Relaxed structures: In

Films of In with (10-10) faces were cut to different thicknesses. Each has the bulk's composition, and bare surfaces. The in-plane lattice was held at the bulk's, and all atoms relaxed.

In (P63/mmc), relaxed in PBEsol (GPAW):
{"group": "P6_3/mmc", "cell": {"a": 3.345, "c": 5.249}, "sites": [["In", "2c", "1/3", "2/3", 0.25]]}

In (P63/mmc), relaxed in PBE+D3 (VASP):
{"group": "P6_3/mmc", "cell": {"a": 3.405, "c": 5.338}, "sites": [["In", "2c", "1/3", "2/3", 0.25]]}

In (P63/mmc), relaxed in revPBE+D3(BJ) (CP2K):
{"group": "P6_3/mmc", "cell": {"a": 3.367, "c": 5.325}, "sites": [["In", "2c", "1/3", "2/3", 0.25]]}

The (10-10) surface of In (P63/mmc), 5.8 Å film, relaxed in PBEsol (GPAW):
4
Lattice="3.345 0 0 0 5.2491 0 0 0 16.8799" pbc="T T F"
In 1.673 3.937 6.904
In 0 1.312 7.179
In 0 3.937 9.701
In 1.673 1.312 9.976

The (10-10) surface of In (P63/mmc), 5.8 Å film, relaxed in PBE+D3 (VASP):
4
Lattice="3.4047 0 0 0 5.3385 0 0 0 16.8799" pbc="T T F"
In 1.702 4.004 6.801
In 0 1.335 7.193
In 0 4.004 9.687
In 1.702 1.335 10.079

The (10-10) surface of In (P63/mmc), 5.8 Å film, relaxed in revPBE+D3(BJ) (CP2K):
4
Lattice="3.367 0 0 0 5.3256 0 0 0 16.8799" pbc="T T F"
In 1.684 3.994 6.74
In 0 1.331 7.214
In 0 3.994 9.666
In 1.684 1.331 10.14

The (10-10) surface of In (P63/mmc), 8.7 Å film, relaxed in PBEsol (GPAW):
6
Lattice="3.345 0 0 0 5.2491 0 0 0 19.7898" pbc="T T F"
In 1.673 3.937 6.488
In 0 1.312 7.549
In 0 3.937 9.381
In 1.673 1.312 10.409
In 1.673 3.937 12.24
In 0 1.312 13.302

The (10-10) surface of In (P63/mmc), 8.7 Å film, relaxed in PBE+D3 (VASP):
6
Lattice="3.4047 0 0 0 5.3385 0 0 0 19.7898" pbc="T T F"
In 1.702 4.004 6.39
In 0 1.335 7.509
In 0 4.004 9.363
In 1.702 1.335 10.427
In 1.702 4.004 12.281
In 0 1.335 13.4

The (10-10) surface of In (P63/mmc), 8.7 Å film, relaxed in revPBE+D3(BJ) (CP2K):
6
Lattice="3.367 0 0 0 5.3256 0 0 0 19.7898" pbc="T T F"
In 1.684 3.994 6.352
In 0 1.331 7.509
In 0 3.994 9.359
In 1.684 1.331 10.431
In 1.684 3.994 12.28
In 0 1.331 13.437

The (10-10) surface of In (P63/mmc), 11.6 Å film, relaxed in PBEsol (GPAW):
8
Lattice="3.345 0 0 0 5.2491 0 0 0 22.6998" pbc="T T F"
In 1.673 3.937 6.743
In 0 1.312 7.489
In 0 3.937 9.524
In 1.673 1.312 10.378
In 1.673 3.937 12.322
In 0 1.312 13.176
In 0 3.937 15.211
In 1.673 1.312 15.957

The (10-10) surface of In (P63/mmc), 11.6 Å film, relaxed in PBE+D3 (VASP):
8
Lattice="3.4047 0 0 0 5.3385 0 0 0 22.6998" pbc="T T F"
In 1.702 4.004 6.623
In 0 1.335 7.426
In 0 4.004 9.484
In 1.702 1.335 10.366
In 1.702 4.004 12.334
In 0 1.335 13.216
In 0 4.004 15.274
In 1.702 1.335 16.077

The (10-10) surface of In (P63/mmc), 11.6 Å film, relaxed in revPBE+D3(BJ) (CP2K):
8
Lattice="3.367 0 0 0 5.3256 0 0 0 22.6998" pbc="T T F"
In 1.684 3.994 6.555
In 0 1.331 7.483
In 0 3.994 9.464
In 1.684 1.331 10.394
In 1.684 3.994 12.306
In 0 1.331 13.236
In 0 3.994 15.217
In 1.684 1.331 16.144

The (10-10) surface of In (P63/mmc), 14.5 Å film, relaxed in PBEsol (GPAW):
10
Lattice="3.345 0 0 0 5.2491 0 0 0 25.6097" pbc="T T F"
In 1.673 3.937 6.773
In 0 1.312 7.439
In 0 3.937 9.565
In 1.673 1.312 10.316
In 1.673 3.937 12.378
In 0 1.312 13.232
In 0 3.937 15.294
In 1.673 1.312 16.045
In 1.673 3.937 18.171
In 0 1.312 18.837

The (10-10) surface of In (P63/mmc), 14.5 Å film, relaxed in PBE+D3 (VASP):
10
Lattice="3.4047 0 0 0 5.3385 0 0 0 25.6097" pbc="T T F"
In 1.702 4.004 6.596
In 0 1.335 7.358
In 0 4.004 9.49
In 1.702 1.335 10.3
In 1.702 4.004 12.368
In 0 1.335 13.242
In 0 4.004 15.31
In 1.702 1.335 16.119
In 1.702 4.004 18.252
In 0 1.335 19.014

The (10-10) surface of In (P63/mmc), 14.5 Å film, relaxed in revPBE+D3(BJ) (CP2K):
10
Lattice="3.367 0 0 0 5.3256 0 0 0 25.6097" pbc="T T F"
In 1.684 3.994 6.565
In 0 1.331 7.434
In 0 3.994 9.506
In 1.684 1.331 10.345
In 1.684 3.994 12.351
In 0 1.331 13.259
In 0 3.994 15.265
In 1.684 1.331 16.104
In 1.684 3.994 18.176
In 0 1.331 19.044
